Relaxed structures: BaPd6Sb4

In BaPd6Sb4, one Sb atom in 12 (9-fold site) was replaced by Ge, As or Cd. All runs used one cell of 33 atoms, in which the atoms and the lattice relaxed.

BaPd6Sb4 (P-6m2), relaxed in r2SCAN:
{"group": "P-6m2", "cell": {"a": 7.702, "c": 4.356}, "sites": [["Ba", "1a", 0, 0, 0], ["Pd", "3j", 0.081, 0.5405, 0], ["Pd", "3k", 0.4148, 0.2074, 0.5], ["Sb", "1e", "2/3", "1/3", 0], ["Sb", "3k", 0.1934, 0.3867, 0.5]]}

BaPd6Sb4 (P-6m2), relaxed in PBEsol:
{"group": "P-6m2", "cell": {"a": 7.624, "c": 4.311}, "sites": [["Ba", "1a", 0, 0, 0], ["Pd", "3j", 0.5399, 0.0799, 0], ["Pd", "3k", 0.2073, 0.4146, 0.5], ["Sb", "1c", "1/3", "2/3", 0], ["Sb", "3k", 0.3858, 0.1929, 0.5]]}

BaPd6Sb4 (P-6m2), relaxed in r2SCAN+SOC:
{"group": "P-6m2", "cell": {"a": 7.704, "c": 4.355}, "sites": [["Ba", "1a", 0, 0, 0], ["Pd", "3j", 0.0811, 0.5405, 0], ["Pd", "3k", 0.4148, 0.2074, 0.5], ["Sb", "1e", "2/3", "1/3", 0], ["Sb", "3k", 0.1932, 0.3865, 0.5]]}

BaPd6Sb4 (P-6m2), relaxed in HSE06:
{"group": "P-6m2", "cell": {"a": 7.681, "c": 4.325}, "sites": [["Ba", "1a", 0, 0, 0], ["Pd", "3j", 0.5406, 0.0813, 0], ["Pd", "3k", 0.2073, 0.4146, 0.5], ["Sb", "1c", "1/3", "2/3", 0], ["Sb", "3k", 0.3871, 0.1935, 0.5]]}

Ge substituting for Sb (9-fold site) in BaPd6Sb4 (P-6m2), 1 in 12, relaxed in r2SCAN:
{"group": "R32", "cell": {"a": 13.309, "c": 12.961}, "sites": [["Ba", "9d", 0, 0.6635, 0], ["Ge", "3a", 0, 0, 0], ["Pd", "9d", 0, 0.1994, 0], ["Pd", "9e", 0, 0.8747, 0.5], ["Pd", "18f", 0.0001, 0.8757, 0.155], ["Pd", "18f", 0.0014, 0.2092, 0.6671], ["Sb", "6c", 0, 0, 0.329], ["Sb", "9e", 0, 0.4738, 0.5], ["Sb", "18f", 0.001, 0.4734, 0.832]]}

Ge substituting for Sb (9-fold site) in BaPd6Sb4 (P-6m2), 1 in 12, relaxed in PBEsol:
{"group": "R32", "cell": {"a": 13.173, "c": 12.825}, "sites": [["Ba", "9e", 0, 0.6637, 0.5], ["Ge", "3b", 0, 0, 0.5], ["Pd", "9d", 0, 0.8746, 0], ["Pd", "9e", 0, 0.1996, 0.5], ["Pd", "18f", 0, 0.8755, 0.6556], ["Pd", "18f", 0.0011, 0.2081, 0.167], ["Sb", "6c", 0, 0, 0.1712], ["Sb", "9d", 0, 0.4743, 0], ["Sb", "18f", 0.0009, 0.474, 0.3321]]}

Ge substituting for Sb (9-fold site) in BaPd6Sb4 (P-6m2), 1 in 12, relaxed in r2SCAN+SOC:
{"group": "R32", "cell": {"a": 13.31, "c": 12.955}, "sites": [["Ba", "9e", 0, 0.6635, 0.5], ["Ge", "3b", 0, 0, 0.5], ["Pd", "9d", 0, 0.8747, 0], ["Pd", "9e", 0, 0.1994, 0.5], ["Pd", "18f", 0.0001, 0.8757, 0.655], ["Pd", "18f", 0.0013, 0.2092, 0.1671], ["Sb", "6c", 0, 0, 0.171], ["Sb", "9d", 0, 0.474, 0], ["Sb", "18f", 0.001, 0.4736, 0.3319]]}

Ge substituting for Sb (9-fold site) in BaPd6Sb4 (P-6m2), 1 in 12, relaxed in HSE06:
{"group": "R32", "cell": {"a": 13.272, "c": 12.87}, "sites": [["Ba", "9d", 0, 0.6636, 0], ["Ge", "3a", 0, 0, 0], ["Pd", "9d", 0, 0.2011, 0], ["Pd", "9e", 0, 0.8744, 0.5], ["Pd", "18f", 0.0001, 0.8755, 0.1558], ["Pd", "18f", 0.0008, 0.2086, 0.6673], ["Sb", "6c", 0, 0, 0.3292], ["Sb", "9e", 0, 0.4736, 0.5], ["Sb", "18f", 0.001, 0.4734, 0.8319]]}

As substituting for Sb (9-fold site) in BaPd6Sb4 (P-6m2), 1 in 12, relaxed in r2SCAN:
{"group": "R32", "cell": {"a": 13.296, "c": 13.009}, "sites": [["As", "3b", 0, 0, 0.5], ["Ba", "9e", 0, 0.6632, 0.5], ["Pd", "9d", 0, 0.875, 0], ["Pd", "9e", 0, 0.1999, 0.5], ["Pd", "18f", 0.0005, 0.8754, 0.6567], ["Pd", "18f", 0.002, 0.2098, 0.1677], ["Sb", "6c", 0, 0, 0.1704], ["Sb", "9d", 0, 0.4745, 0], ["Sb", "18f", 0.0001, 0.4729, 0.332]]}

As substituting for Sb (9-fold site) in BaPd6Sb4 (P-6m2), 1 in 12, relaxed in PBEsol:
{"group": "R32", "cell": {"a": 13.161, "c": 12.872}, "sites": [["As", "3b", 0, 0, 0.5], ["Ba", "9e", 0, 0.6634, 0.5], ["Pd", "9d", 0, 0.8748, 0], ["Pd", "9e", 0, 0.1994, 0.5], ["Pd", "18f", 0.0003, 0.8753, 0.6566], ["Pd", "18f", 0.0018, 0.2089, 0.1674], ["Sb", "6c", 0, 0, 0.1707], ["Sb", "9d", 0, 0.4748, 0], ["Sb", "18f", 0.0002, 0.4735, 0.3322]]}

As substituting for Sb (9-fold site) in BaPd6Sb4 (P-6m2), 1 in 12, relaxed in r2SCAN+SOC:
{"group": "R32", "cell": {"a": 13.299, "c": 13.004}, "sites": [["As", "3a", 0, 0, 0], ["Ba", "9d", 0, 0.6632, 0], ["Pd", "9d", 0, 0.2, 0], ["Pd", "9e", 0, 0.875, 0.5], ["Pd", "18f", 0.0004, 0.8754, 0.1566], ["Pd", "18f", 0.002, 0.2098, 0.6677], ["Sb", "6c", 0, 0, 0.3295], ["Sb", "9e", 0, 0.4746, 0.5], ["Sb", "18f", 0.0001, 0.473, 0.832]]}

As substituting for Sb (9-fold site) in BaPd6Sb4 (P-6m2), 1 in 12, relaxed in HSE06:
{"group": "R32", "cell": {"a": 13.257, "c": 12.917}, "sites": [["As", "3b", 0, 0, 0.5], ["Ba", "9e", 0, 0.6633, 0.5], ["Pd", "9d", 0, 0.8748, 0], ["Pd", "9e", 0, 0.2008, 0.5], ["Pd", "18f", 0.0004, 0.8753, 0.6568], ["Pd", "18f", 0.0017, 0.2095, 0.1679], ["Sb", "6c", 0, 0, 0.1703], ["Sb", "9d", 0, 0.4744, 0], ["Sb", "18f", 0.0001, 0.4728, 0.3319]]}

Cd substituting for Sb (9-fold site) in BaPd6Sb4 (P-6m2), 1 in 12, relaxed in r2SCAN:
{"group": "R32", "cell": {"a": 13.364, "c": 13.027}, "sites": [["Ba", "9d", 0, 0.6688, 0], ["Cd", "3a", 0, 0, 0], ["Pd", "9d", 0, 0.216, 0], ["Pd", "9e", 0, 0.8727, 0.5], ["Pd", "18f", 0.0017, 0.8741, 0.8271], ["Pd", "18f", 0.004, 0.206, 0.3342], ["Sb", "6c", 0, 0, 0.3354], ["Sb", "9e", 0, 0.4721, 0.5], ["Sb", "18f", 0.0023, 0.4753, 0.8333]]}

Cd substituting for Sb (9-fold site) in BaPd6Sb4 (P-6m2), 1 in 12, relaxed in PBEsol:
{"group": "R32", "cell": {"a": 13.225, "c": 12.885}, "sites": [["Ba", "9e", 0, 0.6683, 0.5], ["Cd", "3b", 0, 0, 0.5], ["Pd", "9d", 0, 0.8731, 0], ["Pd", "9e", 0, 0.2135, 0.5], ["Pd", "18f", 0.001, 0.8737, 0.3282], ["Pd", "18f", 0.003, 0.2057, 0.8338], ["Sb", "6c", 0, 0, 0.1652], ["Sb", "9d", 0, 0.473, 0], ["Sb", "18f", 0.0016, 0.475, 0.333]]}

Cd substituting for Sb (9-fold site) in BaPd6Sb4 (P-6m2), 1 in 12, relaxed in r2SCAN+SOC:
{"group": "R32", "cell": {"a": 13.365, "c": 13.021}, "sites": [["Ba", "9d", 0, 0.6687, 0], ["Cd", "3a", 0, 0, 0], ["Pd", "9d", 0, 0.216, 0], ["Pd", "9e", 0, 0.8728, 0.5], ["Pd", "18f", 0.0017, 0.8742, 0.8272], ["Pd", "18f", 0.0041, 0.2061, 0.3342], ["Sb", "6c", 0, 0, 0.3353], ["Sb", "9e", 0, 0.4721, 0.5], ["Sb", "18f", 0.0023, 0.4754, 0.8332]]}

Cd substituting for Sb (9-fold site) in BaPd6Sb4 (P-6m2), 1 in 12, relaxed in HSE06:
{"group": "R32", "cell": {"a": 13.343, "c": 12.945}, "sites": [["Ba", "9e", 0, 0.6696, 0.5], ["Cd", "3b", 0, 0, 0.5], ["Pd", "9d", 0, 0.8722, 0], ["Pd", "9e", 0, 0.2182, 0.5], ["Pd", "18f", 0.0024, 0.8737, 0.3243], ["Pd", "18f", 0.0049, 0.2059, 0.8348], ["Sb", "6c", 0, 0, 0.1635], ["Sb", "9d", 0, 0.4712, 0], ["Sb", "18f", 0.0028, 0.4758, 0.3337]]}
